Computed properties of AlZrZnSn (Pmmm)

This crystal was built from MgZrZnSn (Pmmm) by replacing Mg by Al.

Structure relaxed by r2SCAN in a DFT program. Relaxed separately: PBEsol.

Computing times, on virtual CPUs of a shared Intel Xeon server
Method | k-points | One run
r2SCAN | 9×9×8 | 79 s on 1 CPU
PBEsol | 9×9×8 | 48 s on 1 CPU
r2SCAN+D3(BJ)-ATM | 9×9×8 | 49 s on 1 CPU
HSE06 | 7×7×7 | 81 s on 2 CPUs
HSEsol | 7×7×7 | 79 s on 2 CPUs
One run is the wall time to compute the 4-atom cell from scratch, at fixed geometry with those k-points, plus any analysis of its bands, orbitals and charges, which differs between methods.

The plasma energy is the unscreened one, from the bands' slopes on the Fermi surface, which was sampled on a fine grid of its own, and not on the k-mesh. It is not the plasmon's energy, which is shifted by transitions between bands. Among metals that have been measured, Drude fits to optical data mostly come within 10% of such values for simple and noble metals. They are up to about 40% lower for transition metals and their compounds, and lower still for strongly correlated ones. The mean over directions is a root mean square. The resistivity is only the part that phonons cause in a perfect, ordered crystal, by the Boltzmann equation with harmonic phonons and no thermal expansion. In tests, half of 74 compounds measured 1.1 to 2 times r2SCAN's value, or 1.2 to 2.1 times PBEsol's, in part from their defects. A quarter measured more, carbides often several times as much, and a few about a third less than was computed. The mean over directions is the inverse of the mean conductivity, and is near a polycrystal's value.

Method | Formation energy (eV/atom) | Volume per atom (Å³) | Resistivity from phonons at 300 K (mean over directions), in μΩ cm | Drude plasma energy (mean over directions), in eV
r2SCAN | −0.311 | 18.63 | 21.7 | 6.17
PBEsol | −0.348 | 18.27 | 20.7 | 6.02

It has no band gap in r2SCAN. It has none in HSE06 or HSEsol either.

At 0 K, r2SCAN finds no imaginary vibration in a supercell of 108 atoms.

{"space_group": "Pmmm (No. 47)", "abc_angstrom": [4.113, 4.127, 4.389], "angles": [90, 90, 90], "sites": [["Al", "1a", 0, 0, 0], ["Zn", "1g", 0, 0.5, 0.5], ["Zr", "1f", 0.5, 0.5, 0], ["Sn", "1d", 0.5, 0, 0.5]]}